Relaxed structures: Rh4Cu3Ag2

In Rh4Cu3Ag2, every Rh atom was replaced by Ni, Ru or Pt. Each began in the structure of Rh4Cu3Ag2, and the atoms and the lattice relaxed within its symmetry.

Rh4Cu3Ag2 (Imm2), relaxed in PBEsol (VASP):
{"group": "Imm2", "cell": {"a": 3.82, "b": 8.044, "c": 7.944}, "sites": [["Ag", "2a", 0, 0, 0.6548], ["Ag", "2a", 0, 0, 0.9985], ["Cu", "2a", 0, 0, 0.3312], ["Cu", "4d", 0, 0.3337, 0.9994], ["Rh", "4d", 0, 0.32, 0.3358], ["Rh", "4d", 0, 0.3358, 0.6726]]}

Pt4Cu3Ag2 (Imm2), held on the lattice of Rh4Cu3Ag2, relaxed in PBEsol (VASP):
{"group": "Imm2", "cell": {"a": 3.82, "b": 8.044, "c": 7.943}, "sites": [["Ag", "2a", 0, 0, 0.652], ["Ag", "2a", 0, 0, 0], ["Cu", "2a", 0, 0, 0.333], ["Cu", "4d", 0, 0.3359, 0.9991], ["Pt", "4d", 0, 0.3242, 0.3351], ["Pt", "4d", 0, 0.3344, 0.6732]]}
